Zr3TiS2Se6 (C2/m)

Zr3TiS2Se6 was derived from Hf3TiS2Se6 (C2/m; itself made from HfSe2 by substitution) by replacing Hf by Zr.

How was it computed?
Structure relaxed by r2SCAN+D3(BJ) in the program VASP. Also run on that structure: the hybrid HSE06+D3(BJ) (VASP) and BEEF-vdW (VASP). Relaxed separately: rev-vdW-DF2 (VASP).

Computing times, on virtual CPUs of a shared Intel Xeon server
Method | k-points | One run
r2SCAN+D3(BJ) (VASP) | 9×9×9 | 6.2 min on 16 CPUs
rev-vdW-DF2 (VASP) | 9×9×9 | 8.1 min on 16 CPUs
BEEF-vdW (VASP) | 9×9×9 | 9.1 min on 8 CPUs
HSE06+D3(BJ) (VASP) | 4×4×4 | 68 min on 16 CPUs
One run is the wall time to compute the 12-atom cell from scratch, at fixed geometry with those k-points, plus any analysis of its bands, orbitals and charges, which differs between methods. Semilocal runs correct the energies, forces and stresses of HSE06+D3(BJ) (VASP) for a coarse k-mesh, and a single run's time leaves them out.

The formation energy's elemental references include the S8 molecule. BEEF-vdW is a GGA with nonlocal correlation for dispersion forces, fitted with surface chemistry in mind. BEEF-vdW typically makes a semiconductor's gap 0.9 eV too narrow. The HSE06+D3(BJ) k-mesh is coarse, which can put its gap about 0.05 eV off. The density of states is a broadened average over interpolated bands, and can be 20% or more from the value at the Fermi level itself.

Where are the atoms?
{"space_group": "C2/m (No. 12)", "abc_angstrom": [13.773, 3.699, 12.817], "angles": [90, 117.92, 90], "sites": [["S", "4i", 0.3828, 0, 0.0249], ["Ti", "2c", 0, 0, 0.5], ["Se", "4i", 0.1288, 0, 0.7245], ["Se", "4i", 0.3766, 0, 0.5154], ["Se", "4i", 0.131, 0, 0.234], ["Zr", "2a", 0, 0, 0], ["Zr", "4i", 0.4977, 0, 0.25]]}

What does the calculation predict?
Property | Method and value
Band gap (eV) | r2SCAN+D3(BJ) gives 0.35, HSE06+D3(BJ) gives 0.76, rev-vdW-DF2 gives 0.00, BEEF-vdW gives 0.13
Formation energy (eV/atom) | r2SCAN+D3(BJ) gives −1.568, rev-vdW-DF2 gives −1.385
Volume per atom (Å³) | r2SCAN+D3(BJ) gives 24.04, rev-vdW-DF2 gives 23.67
Density of states within 0.4 eV of E_F (states/eV per atom) | rev-vdW-DF2 gives 0.20

In r2SCAN+D3(BJ) the valence edge is mainly Se p; the conduction edge is mainly Ti d and Zr d.